Monoclinic Hg6Se4TeS from first principles

Hg6Se4TeS was modelled from Zn3Se2Te (P3m1; itself made from ZnSe by substitution) by replacing Zn by Hg, then replacing 50% of the Te by S in an ordered pattern.

Method
PBEsol: plane-wave DFT, gave the structure
HSE06: hybrid DFT, relaxed for itself
PET-OMAD-S+D3(BJ): machine-learned potential, relaxed for itself
r2SCAN: meta-GGA DFT, relaxed for itself

Computing times, on virtual CPUs of a shared AMD EPYC server
Method | k-points | One run
PBEsol | 6×6×6 | 2.5 min on 2 CPUs
r2SCAN | 6×6×6 | 2.2 min on 2 CPUs
r2SCANh | 4×4×4 | 2.7 min on 8 CPUs
HSE06 | 4×4×4 | 2 min on 6 CPUs
PET-OMAD-S+D3(BJ) | n/a | under 1 s on 1 CPU
One run is the wall time to compute the 12-atom cell from scratch, at fixed geometry with those k-points, plus any analysis of its bands, orbitals and charges, which differs between methods. Semilocal runs correct the energies, forces and stresses of r2SCANh and HSE06 for a coarse k-mesh, and a single run's time leaves them out.

The formation energy's elemental references include the S8 molecule.

Structure
Monoclinic, Cm (No. 8), with a = 22.574 Å, b = 4.355 Å, c = 7.529 Å, β = 109.3°
Hg 2a (0.0055, 0, 0.011), 2a (0.4931, 0, 0.487), 2a (0.8360, 0, 0.508), 2a (0.3302, 0, 0.996), 2a (0.1683, 0, 0.480), 2a (0.6669, 0, 0.017)
Se 2a (0.9592, 0, 0.632), 2a (0.4567, 0, 0.116), 2a (0.2924, 0, 0.623), 2a (0.7919, 0, 0.132)
S 2a (0.1257, 0, 0.123)
Te 2a (0.6241, 0, 0.625)

Properties
Property | PBEsol | HSE06 | PET-OMAD-S+D3(BJ) | r2SCAN
Formation energy (eV/atom) | −0.187 | −0.289 | −0.124 | −0.231
Volume per atom (Å³) | 29.11 | 29.79 | 28.10 | 29.87
Bulk modulus (GPa) | 50 | n/a | n/a | 48
Shear modulus (GPa) | 14 | n/a | n/a | 13
Debye temperature from elasticity (K) | 145 | n/a | n/a | 142

It has no band gap in PBEsol. It has none in HSE06 either.

Stability
At 0 K, PBEsol finds no imaginary vibration at the zone centre, though PET-OMAD-S+D3(BJ) finds a vibration that is very soft or unstable.